Relaxed structures: WRu2Pt

One point defect at a time was put into WRu2Pt: Pt vacancy; Ru-on-Pt antisite. The perfect cell has 32 atoms. Its lattice was held, and the atoms relaxed.

WRu2Pt (P4/mmm), relaxed in PBEsol (VASP):
{"group": "P4/mmm", "cell": {"a": 3.881, "c": 3.767}, "sites": [["Pt", "1c", 0.5, 0.5, 0], ["Ru", "2e", 0, 0.5, 0.5], ["W", "1a", 0, 0, 0]]}

A neutral Pt vacancy in WRu2Pt (P4/mmm), 32-atom cell, relaxed in r2SCAN (VASP):
{"group": "I4/mmm", "cell": {"a": 7.809, "c": 15.137}, "sites": [["Pt", "2b", 0, 0, 0.5], ["Pt", "4c", 0, 0.5, 0], ["Pt", "4d", 0, 0.5, 0.25], ["Pt", "4e", 0, 0, 0.2479], ["Ru", "16n", 0, 0.2476, 0.1229], ["Ru", "16n", 0, 0.2492, 0.3743], ["W", "8f", 0.25, 0.25, 0.25], ["W", "8h", 0.2433, 0.2433, 0]]}

A neutral Pt vacancy in WRu2Pt (P4/mmm), 32-atom cell, relaxed in PBEsol (VASP):
{"group": "I4/mmm", "cell": {"a": 7.762, "c": 15.067}, "sites": [["Pt", "2a", 0, 0, 0], ["Pt", "4c", 0, 0.5, 0], ["Pt", "4d", 0, 0.5, 0.25], ["Pt", "4e", 0, 0, 0.252], ["Ru", "16n", 0, 0.2475, 0.3768], ["Ru", "16n", 0, 0.2493, 0.1255], ["W", "8f", 0.25, 0.25, 0.25], ["W", "8h", 0.2437, 0.2437, 0.5]]}

A neutral Ru-on-Pt antisite in WRu2Pt (P4/mmm), 32-atom cell, relaxed in r2SCAN (VASP):
{"group": "I4/mmm", "cell": {"a": 7.809, "c": 15.137}, "sites": [["Pt", "2b", 0, 0, 0.5], ["Pt", "4c", 0, 0.5, 0], ["Pt", "4d", 0, 0.5, 0.25], ["Pt", "4e", 0, 0, 0.2503], ["Ru", "2a", 0, 0, 0], ["Ru", "16n", 0, 0.2497, 0.1248], ["Ru", "16n", 0, 0.2502, 0.3746], ["W", "8f", 0.25, 0.25, 0.25], ["W", "8h", 0.2458, 0.2458, 0]]}

A neutral Ru-on-Pt antisite in WRu2Pt (P4/mmm), 32-atom cell, relaxed in PBEsol (VASP):
{"group": "I4/mmm", "cell": {"a": 7.762, "c": 15.067}, "sites": [["Pt", "2a", 0, 0, 0], ["Pt", "4c", 0, 0.5, 0], ["Pt", "4d", 0, 0.5, 0.25], ["Pt", "4e", 0, 0, 0.2497], ["Ru", "2b", 0, 0, 0.5], ["Ru", "16n", 0, 0.2497, 0.3752], ["Ru", "16n", 0, 0.2502, 0.1253], ["W", "8f", 0.25, 0.25, 0.25], ["W", "8h", 0.2462, 0.2462, 0.5]]}
